Relaxed structures: SnSSe

Sheets with different numbers of (0001) layers were taken from layered SnSSe, stacked as in the bulk. Each sheet stands free in vacuum, and its atoms and in-plane lattice relaxed.

A sheet of SnSSe (P3m1), 5 layers, relaxed in PBE+D3(BJ) (GPAW):
15
Lattice="3.7446 0 0 -1.8723 3.2429 0 0 0 39.6566" pbc="T T F"
Se 1.872 1.081 6.403
Sn 0 0 8.02
S 0 2.162 9.481
Se 1.872 1.081 12.337
Sn 0 0 13.952
S 0 2.162 15.412
Se 1.872 1.081 18.29
Sn 0 0 19.905
S 0 2.162 21.365
Se 1.872 1.081 24.242
Sn 0 0 25.856
S 0 2.162 27.316
Se 1.872 1.081 30.172
Sn 0 0 31.788
S 0 2.162 33.248
